Relaxed structures: MoPd7

Films of MoPd7 with (100) faces were cut to different thicknesses. Each has the bulk's composition, and bare surfaces. The in-plane lattice was held at the bulk's, and all atoms relaxed.

The (100) surface of MoPd7 (I4/mmm), 3.9 Å film, relaxed in r2SCAN:
16
Lattice="15.5126 0 0 0 3.9193 0 0 0 14.9447" pbc="T T F"
Pd 0 1.96 5.865
Pd 2.089 0 6.272
Pd 13.424 0 6.272
Pd 3.98 1.96 6.547
Pd 11.532 1.96 6.547
Pd 6.168 0 6.769
Pd 9.345 0 6.769
Mo 7.756 1.96 7.432
Mo 0 0 7.512
Pd 1.589 1.96 8.175
Pd 13.924 1.96 8.175
Pd 3.776 0 8.398
Pd 11.737 0 8.398
Pd 5.667 1.96 8.673
Pd 9.845 1.96 8.673
Pd 7.756 0 9.079

The (100) surface of MoPd7 (I4/mmm), 3.9 Å film, relaxed in PBEsol:
16
Lattice="15.4023 0 0 0 3.8893 0 0 0 14.9447" pbc="T T F"
Pd 0 1.945 5.952
Pd 2.072 0 6.258
Pd 13.33 0 6.258
Pd 3.981 1.945 6.555
Pd 11.421 1.945 6.555
Pd 6.05 0 6.819
Pd 9.353 0 6.819
Mo 7.701 1.945 7.37
Mo 0 0 7.575
Pd 1.651 1.945 8.126
Pd 13.751 1.945 8.126
Pd 3.72 0 8.39
Pd 11.682 0 8.39
Pd 5.629 1.945 8.687
Pd 9.773 1.945 8.687
Pd 7.701 0 8.992

The (100) surface of MoPd7 (I4/mmm), 5.8 Å film, relaxed in r2SCAN:
24
Lattice="15.5126 0 0 0 3.9193 0 0 0 16.8893" pbc="T T F"
Pd 5.998 0 6.417
Pd 9.514 0 6.417
Pd 3.944 1.96 6.506
Pd 11.569 1.96 6.506
Pd 1.908 0 6.591
Pd 13.604 0 6.591
Pd 0 1.96 6.592
Mo 7.756 1.96 6.623
Mo 0 0 8.445
Pd 3.966 0 8.445
Pd 7.756 0 8.445
Pd 11.546 0 8.445
Pd 1.963 1.96 8.445
Pd 5.892 1.96 8.445
Pd 9.621 1.96 8.445
Pd 13.549 1.96 8.445
Pd 1.908 0 10.298
Pd 13.604 0 10.298
Pd 0 1.96 10.297
Mo 7.756 1.96 10.267
Pd 3.944 1.96 10.383
Pd 11.569 1.96 10.383
Pd 5.998 0 10.472
Pd 9.514 0 10.472

The (100) surface of MoPd7 (I4/mmm), 5.8 Å film, relaxed in PBEsol:
24
Lattice="15.4023 0 0 0 3.8893 0 0 0 16.8893" pbc="T T F"
Pd 5.936 0 6.452
Pd 9.466 0 6.452
Pd 3.91 1.945 6.524
Pd 11.492 1.945 6.524
Pd 1.902 0 6.602
Pd 13.5 0 6.602
Pd 0 1.945 6.606
Mo 7.701 1.945 6.619
Mo 0 0 8.445
Pd 3.93 0 8.445
Pd 7.701 0 8.445
Pd 11.473 0 8.445
Pd 1.953 1.945 8.445
Pd 5.845 1.945 8.445
Pd 9.557 1.945 8.445
Pd 13.449 1.945 8.445
Pd 1.902 0 10.287
Pd 13.5 0 10.287
Pd 0 1.945 10.283
Mo 7.701 1.945 10.27
Pd 5.936 0 10.437
Pd 9.466 0 10.437
Pd 3.91 1.945 10.365
Pd 11.492 1.945 10.365

The (100) surface of MoPd7 (I4/mmm), 7.8 Å film, relaxed in r2SCAN:
32
Lattice="15.5126 0 0 0 3.9193 0 0 0 18.834" pbc="T T F"
Pd 0 1.96 6.341
Pd 2.022 0 6.45
Pd 6.08 0 6.516
Pd 9.432 0 6.516
Pd 13.491 0 6.45
Pd 4.047 1.96 6.527
Pd 11.466 1.96 6.527
Mo 7.756 1.96 6.841
Mo 0 0 8.057
Pd 1.912 1.96 8.285
Pd 13.6 1.96 8.285
Pd 3.968 0 8.436
Pd 11.544 0 8.436
Pd 5.913 1.96 8.594
Pd 9.6 1.96 8.594
Pd 7.756 0 8.67
Pd 1.843 0 10.24
Pd 13.669 0 10.24
Pd 0 1.96 10.164
Pd 3.788 1.96 10.398
Pd 11.725 1.96 10.398
Pd 5.844 0 10.549
Pd 9.669 0 10.549
Mo 7.756 1.96 10.777
Mo 0 0 11.993
Pd 3.709 0 12.307
Pd 11.803 0 12.307
Pd 1.676 1.96 12.318
Pd 13.836 1.96 12.318
Pd 5.735 1.96 12.384
Pd 9.778 1.96 12.384
Pd 7.756 0 12.493

The (100) surface of MoPd7 (I4/mmm), 7.8 Å film, relaxed in PBEsol:
32
Lattice="15.4023 0 0 0 3.8893 0 0 0 18.834" pbc="T T F"
Pd 0 1.945 6.391
Pd 2.006 0 6.484
Pd 13.396 0 6.484
Pd 5.999 0 6.557
Pd 9.404 0 6.557
Pd 4.001 1.945 6.553
Pd 11.401 1.945 6.553
Mo 7.701 1.945 6.811
Mo 0 0 8.106
Pd 1.9 1.945 8.312
Pd 13.502 1.945 8.312
Pd 3.928 0 8.446
Pd 11.475 0 8.446
Pd 7.701 0 8.638
Pd 5.864 1.945 8.586
Pd 9.538 1.945 8.586
Pd 1.837 0 10.248
Pd 13.565 0 10.248
Pd 0 1.945 10.196
Pd 3.773 1.945 10.388
Pd 11.629 1.945 10.388
Pd 5.801 0 10.522
Pd 9.601 0 10.522
Mo 7.701 1.945 10.728
Mo 0 0 12.023
Pd 3.7 0 12.281
Pd 11.702 0 12.281
Pd 1.703 1.945 12.277
Pd 13.7 1.945 12.277
Pd 7.701 0 12.443
Pd 5.695 1.945 12.35
Pd 9.707 1.945 12.35

The (100) surface of MoPd7 (I4/mmm), 9.7 Å film, relaxed in r2SCAN:
40
Lattice="15.5126 0 0 0 3.9193 0 0 0 20.7786" pbc="T T F"
Pd 6.007 0 6.418
Pd 9.506 0 6.418
Pd 1.934 0 6.55
Pd 13.579 0 6.55
Pd 0 1.96 6.512
Pd 3.917 1.96 6.497
Pd 11.596 1.96 6.497
Mo 7.756 1.96 6.658
Mo 0 0 8.299
Pd 3.912 0 8.424
Pd 11.601 0 8.424
Pd 1.886 1.96 8.434
Pd 5.877 1.96 8.431
Pd 9.636 1.96 8.431
Pd 13.626 1.96 8.434
Pd 7.756 0 8.477
Pd 1.839 0 10.389
Pd 5.862 0 10.389
Pd 9.65 0 10.389
Pd 13.674 0 10.389
Pd 0 1.96 10.389
Pd 3.845 1.96 10.389
Mo 7.756 1.96 10.389
Pd 11.667 1.96 10.389
Pd 7.756 0 12.302
Pd 1.886 1.96 12.344
Pd 5.877 1.96 12.348
Pd 9.636 1.96 12.348
Pd 13.626 1.96 12.344
Pd 3.912 0 12.354
Pd 11.601 0 12.354
Mo 0 0 12.48
Mo 7.756 1.96 14.121
Pd 1.934 0 14.229
Pd 13.579 0 14.229
Pd 0 1.96 14.267
Pd 3.917 1.96 14.282
Pd 11.596 1.96 14.282
Pd 6.007 0 14.36
Pd 9.506 0 14.36

The (100) surface of MoPd7 (I4/mmm), 9.7 Å film, relaxed in PBEsol:
40
Lattice="15.4023 0 0 0 3.8893 0 0 0 20.7786" pbc="T T F"
Pd 5.935 0 6.468
Pd 9.467 0 6.468
Pd 0 1.945 6.549
Pd 3.888 1.945 6.531
Pd 11.515 1.945 6.531
Pd 1.926 0 6.578
Pd 13.477 0 6.578
Mo 7.701 1.945 6.659
Mo 0 0 8.326
Pd 3.883 0 8.442
Pd 11.519 0 8.442
Pd 1.884 1.945 8.449
Pd 5.832 1.945 8.448
Pd 9.57 1.945 8.448
Pd 13.518 1.945 8.449
Pd 7.701 0 8.473
Pd 1.839 0 10.389
Pd 5.823 0 10.389
Pd 9.579 0 10.389
Pd 13.563 0 10.389
Pd 0 1.945 10.389
Pd 3.824 1.945 10.389
Mo 7.701 1.945 10.389
Pd 11.579 1.945 10.389
Pd 3.883 0 12.337
Pd 7.701 0 12.306
Pd 11.519 0 12.337
Pd 1.884 1.945 12.33
Pd 5.832 1.945 12.33
Pd 9.57 1.945 12.33
Pd 13.518 1.945 12.33
Mo 0 0 12.452
Mo 7.701 1.945 14.12
Pd 1.926 0 14.201
Pd 13.477 0 14.201
Pd 0 1.945 14.23
Pd 3.888 1.945 14.247
Pd 11.515 1.945 14.247
Pd 5.935 0 14.311
Pd 9.467 0 14.311
